Relaxed structures: LiBiO3

In LiBiO3, a fraction x of the Li atoms was replaced by Na. Every composition used one cell of 10 atoms with 2 of these sites, and the atoms and the lattice relaxed.

LiBiO3 (R-3c), relaxed in WC (Quantum ESPRESSO):
{"group": "R-3c", "cell": {"a": 5.422, "c": 14.241}, "sites": [["Bi", "6b", 0, 0, 0], ["Li", "6a", 0, 0, 0.25], ["O", "18e", 0, 0.3533, 0.25]]}

LiBiO3 (R-3c), relaxed in AM05 (SIESTA):
{"group": "R-3c", "cell": {"a": 5.53, "c": 14.251}, "sites": [["Bi", "6b", 0, 0, 0], ["Li", "6a", 0, 0, 0.25], ["O", "18e", 0, 0.3503, 0.25]]}

NaLiBi2O6 (R32), unstable to distortion according to a learned potential, relaxed in r2SCAN (our DFT code):
{"group": "R32", "cell": {"a": 5.569, "c": 14.08}, "sites": [["Bi", "6c", 0, 0, 0.2492], ["Li", "3b", 0, 0, 0.5], ["Na", "3a", 0, 0, 0], ["O", "9d", 0, 0.6081, 0], ["O", "9e", 0, 0.3662, 0.5]]}

NaLiBi2O6 (R32), unstable to distortion according to a learned potential, relaxed in WC (Quantum ESPRESSO):
{"group": "R32", "cell": {"a": 5.629, "c": 14.103}, "sites": [["Bi", "6c", 0, 0, 0.251], ["Li", "3a", 0, 0, 0], ["Na", "3b", 0, 0, 0.5], ["O", "9d", 0, 0.3645, 0], ["O", "9e", 0, 0.6085, 0.5]]}

NaLiBi2O6 (R32), unstable to distortion according to a learned potential, relaxed in AM05 (SIESTA):
{"group": "R32", "cell": {"a": 5.727, "c": 14.138}, "sites": [["Bi", "6c", 0, 0, 0.2491], ["Li", "3b", 0, 0, 0.5], ["Na", "3a", 0, 0, 0], ["O", "9d", 0, 0.616, 0], ["O", "9e", 0, 0.3605, 0.5]]}

NaBiO3 (R-3c), unstable to distortion according to a learned potential, relaxed in PBEsol (our DFT code):
{"group": "R-3c", "cell": {"a": 5.744, "c": 13.987}, "sites": [["Bi", "6b", 0, 0, 0], ["Na", "6a", 0, 0, 0.25], ["O", "18e", 0, 0.3969, 0.25]]}

NaBiO3 (R-3c), unstable to distortion according to a learned potential, relaxed in AM05 (SIESTA):
{"group": "R-3c", "cell": {"a": 5.879, "c": 14.08}, "sites": [["Bi", "6b", 0, 0, 0], ["Na", "6a", 0, 0, 0.25], ["O", "18e", 0, 0.3899, 0.25]]}
